Relaxed structures: CoNiSi4

A uniaxial stress strained CoNiSi4 along [100]. Positive strain is tensile. Indices refer to the conventional cell of the ordered crystal (P4/mmm). On the cubic axes of the simpler crystal in which Co and Ni aren't told apart, [100] is of the type <110>. The atoms and the rest of the lattice relaxed, so that the only stress is the imposed one.

CoNiSi4 (P4/mmm), -0.75% uniaxial strain along [100], relaxed in PBE (VASP):
{"group": "Pmmm", "cell": {"a": 3.784, "b": 3.81, "c": 5.392}, "sites": [["Co", "1a", 0, 0, 0], ["Ni", "1h", 0.5, 0.5, 0.5], ["Si", "2r", 0, 0.5, 0.2448], ["Si", "2s", 0.5, 0, 0.2466]]}

CoNiSi4 (P4/mmm), -1.5% uniaxial strain along [100], relaxed in PBE (VASP):
{"group": "Pmmm", "cell": {"a": 3.755, "b": 3.809, "c": 5.421}, "sites": [["Co", "1a", 0, 0, 0], ["Ni", "1h", 0.5, 0.5, 0.5], ["Si", "2r", 0, 0.5, 0.2435], ["Si", "2s", 0.5, 0, 0.2476]]}

CoNiSi4 (P4/mmm), -2.25% uniaxial strain along [100], relaxed in PBE (VASP):
{"group": "Pmmm", "cell": {"a": 3.726, "b": 3.81, "c": 5.448}, "sites": [["Co", "1a", 0, 0, 0], ["Ni", "1h", 0.5, 0.5, 0.5], ["Si", "2r", 0, 0.5, 0.2421], ["Si", "2s", 0.5, 0, 0.2488]]}

CoNiSi4 (P4/mmm), -2.25% uniaxial strain along [100], other dimensions held, relaxed in PBE (VASP):
{"group": "Pmmm", "cell": {"a": 3.726, "b": 3.812, "c": 5.365}, "sites": [["Co", "1a", 0, 0, 0], ["Ni", "1h", 0.5, 0.5, 0.5], ["Si", "2r", 0, 0.5, 0.2428], ["Si", "2s", 0.5, 0, 0.2488]]}
